Relaxed structures: BaPbF6

One point defect at a time was put into BaPbF6: F vacancy; H interstitial. The perfect cell has 24 atoms. Its lattice was held, and the atoms relaxed.

BaPbF6 (R-3m), relaxed in r2SCAN+rVV10:
{"group": "R-3m", "cell": {"a": 7.554, "c": 7.542}, "sites": [["Ba", "3a", 0, 0, 0], ["F", "18h", 0.0898, 0.5449, 0.3418], ["Pb", "3b", 0, 0, 0.5]]}

A neutral F vacancy in BaPbF6 (R-3m), 24-atom cell, spin-polarized, relaxed in HSE06:
23
Lattice="0 0 7.6521 7.6541 0 0 -3.827 6.6286 0" pbc="T T T"
Ba 7.65 0.002 0.032
F 5.292 1.364 0.067
F 0.013 2.858 0.107
F 1.358 5.189 0.107
Pb -0.173 4.519 1.32
F 1.172 1.012 2.257
Ba 3.667 2.302 2.298
F 3.536 5.108 2.257
F -1.705 3.771 2.436
F -0.292 6.22 2.436
F 1.095 3.787 2.786
F 5.986 0.963 2.908
Pb 7.623 0.018 3.769
F 2.74 2.837 4.809
F 3.947 0.346 5.203
F 5.501 3.037 5.203
Ba 0.396 4.19 5.343
F 0.319 1.463 5.383
F 2.72 5.621 5.383
Pb 4.021 2.097 6.268
F -1.39 5.222 7.432
F 2.514 1.427 7.51
F 3.848 3.738 7.51

A neutral F vacancy in BaPbF6 (R-3m), 24-atom cell, spin-polarized, relaxed in PBEsol:
23
Lattice="0 0 7.5629 7.5937 0 0 -3.7968 6.5763 0" pbc="T T T"
F -0.031 2.831 0.011
F 1.33 5.188 0.011
Ba 7.52 0.042 0.098
F 5.201 1.381 0.107
Pb -0.155 4.473 1.284
F 1.301 0.938 2.257
Ba 3.703 2.247 2.339
F 3.635 4.98 2.257
F -1.58 3.684 2.548
F -0.184 6.103 2.548
F 6.073 0.878 2.642
F 1.201 3.691 2.677
Pb -3.767 6.559 3.757
F 2.609 2.878 4.757
F 3.851 0.404 5.071
F 5.372 3.039 5.071
Ba 0.304 4.208 5.171
F 0.263 1.491 5.341
F 2.637 5.603 5.341
Pb 3.905 2.13 6.222
F -1.432 5.211 7.348
F 2.431 1.417 7.501
F 3.785 3.762 7.501

A neutral F vacancy in BaPbF6 (R-3m), 24-atom cell, spin-polarized, relaxed in r2SCAN:
23
Lattice="0 0 7.5893 7.6089 0 0 -3.8044 6.5895 0" pbc="T T T"
Ba 7.514 0.055 0.12
F 5.169 1.409 0.106
Pb -0.128 4.467 1.266
F 1.357 0.901 2.301
F 3.703 4.964 2.301
Ba 3.758 2.223 2.413
F -1.499 3.666 2.583
F 1.262 3.665 2.597
F -0.12 6.055 2.583
F 6.194 0.817 2.674
Pb -3.679 6.517 3.809
F 2.564 2.913 4.813
F 3.799 0.468 5.075
F 5.299 3.066 5.075
Ba 0.253 4.247 5.1
F 0.2 1.516 5.312
F 2.592 5.659 5.312
Pb 3.862 2.163 6.265
F -1.447 5.228 7.42
F 2.402 1.43 7.526
F 3.767 3.794 7.526
F -0.062 2.843 7.573
F 1.311 5.221 7.573

A neutral F vacancy in BaPbF6 (R-3m), 24-atom cell, spin-polarized, relaxed in r2SCAN+rVV10:
23
Lattice="0 0 7.5425 7.5535 0 0 -3.7768 6.5416 0" pbc="T T T"
Ba 7.457 0.056 0.128
F 5.126 1.402 0.117
Pb -0.123 4.432 1.244
F 1.37 0.885 2.295
F 3.695 4.912 2.295
Ba 3.747 2.197 2.42
F -1.471 3.631 2.584
F 1.277 3.624 2.555
F -0.103 6 2.584
F 6.174 0.797 2.666
Pb -3.615 6.448 3.806
F 2.521 2.905 4.785
F 3.747 0.472 5.03
F 5.242 3.061 5.03
Ba 0.226 4.23 5.038
F 0.189 1.513 5.278
F 2.561 5.621 5.278
Pb 3.817 2.157 6.234
F -1.445 5.195 7.354
F 2.367 1.418 7.496
F -0.073 2.816 7.504
F 3.733 3.782 7.496
F 1.301 5.197 7.504

A neutral H interstitial in BaPbF6 (R-3m), 24-atom cell, spin-polarized, relaxed in HSE06:
25
Lattice="0 0 7.6521 7.6541 0 0 -3.827 6.6286 0" pbc="T T T"
F -1.674 5.386 0.078
Ba 7.457 0.114 0.197
F 2.182 1.511 0.174
F 5.078 1.487 0.23
F 3.609 3.984 0.174
Pb -0.16 4.511 1.129
F 1.301 3.668 2.338
Ba 3.759 2.249 2.446
F -1.401 3.591 2.488
F 0.016 6.047 2.488
F 1.436 0.815 2.598
F 3.839 4.977 2.598
F 6.388 0.731 2.772
Pb -3.613 6.505 3.944
F 2.531 2.958 4.71
F 4.407 0.586 4.919
H 5.14 1.452 4.852
F 5.523 2.52 4.919
Ba 0.214 4.295 4.879
F -2.034 5.593 4.896
F 0.348 1.379 5.344
F 2.807 5.638 5.344
Pb 3.613 2.333 6.506
F -0.215 2.979 7.402
F 1.139 5.325 7.402

A neutral H interstitial in BaPbF6 (R-3m), 24-atom cell, spin-polarized, relaxed in PBEsol:
25
Lattice="0 0 7.5629 7.5937 0 0 -3.7968 6.5763 0" pbc="T T T"
F -1.664 5.345 0.016
Ba 7.405 0.109 0.204
F 2.169 1.483 0.204
F 5.071 1.456 0.235
F 3.597 3.956 0.204
Pb -0.161 4.477 1.122
Ba 3.737 2.227 2.398
F 1.303 3.632 2.356
F 1.408 0.825 2.516
F -1.416 3.565 2.503
F 3.786 4.944 2.516
F 0.002 6.02 2.503
F 6.287 0.755 2.731
Pb -3.598 6.461 3.898
F 2.5 2.941 4.606
H 5.124 1.426 4.783
Ba 0.213 4.261 4.834
F 4.367 0.561 4.86
F 5.494 2.514 4.86
F -2.007 5.543 4.856
F 0.351 1.392 5.318
F 2.767 5.576 5.318
Pb 3.592 2.31 6.41
F -0.202 2.929 7.295
F 1.159 5.287 7.295

A neutral H interstitial in BaPbF6 (R-3m), 24-atom cell, spin-polarized, relaxed in r2SCAN:
25
Lattice="0 0 7.5893 7.6089 0 0 -3.8044 6.5895 0" pbc="T T T"
Ba 7.424 0.107 0.194
F 2.182 1.476 0.205
F 5.073 1.464 0.198
F 3.617 3.961 0.205
Pb -0.148 4.478 1.127
F 1.313 3.635 2.344
Ba 3.764 2.22 2.421
F 1.403 0.823 2.541
F -1.412 3.581 2.5
F 3.793 4.963 2.541
F -0.003 6.022 2.5
F 6.288 0.763 2.745
Pb -3.624 6.485 3.909
F 2.501 2.949 4.626
H 5.127 1.433 4.816
F 4.382 0.566 4.882
F 5.505 2.511 4.882
Ba 0.196 4.28 4.864
F -2.046 5.574 4.88
F 0.345 1.403 5.316
F 2.762 5.589 5.316
Pb 3.579 2.327 6.436
F -0.185 2.924 7.344
F 1.18 5.288 7.344
F -1.629 5.334 7.585

A neutral H interstitial in BaPbF6 (R-3m), 24-atom cell, spin-polarized, relaxed in r2SCAN+rVV10:
25
Lattice="0 0 7.5425 7.5535 0 0 -3.7768 6.5416 0" pbc="T T T"
Ba 7.371 0.106 0.192
F 2.167 1.456 0.211
F 5.042 1.45 0.182
F 3.599 3.937 0.211
Pb -0.147 4.446 1.123
F 1.312 3.604 2.333
Ba 3.746 2.198 2.401
F 1.389 0.824 2.517
F -1.41 3.558 2.499
F 3.758 4.927 2.517
F -0.01 5.983 2.499
F 6.223 0.768 2.724
Pb -3.606 6.443 3.885
F 2.478 2.93 4.574
H 5.1 1.417 4.792
Ba 0.19 4.251 4.842
F 4.353 0.552 4.858
F 5.475 2.496 4.858
F -2.036 5.536 4.862
F 0.35 1.405 5.29
F 2.735 5.536 5.29
Pb 3.543 2.316 6.387
F -0.179 2.89 7.299
F 1.184 5.252 7.299
F -1.611 5.291 7.509
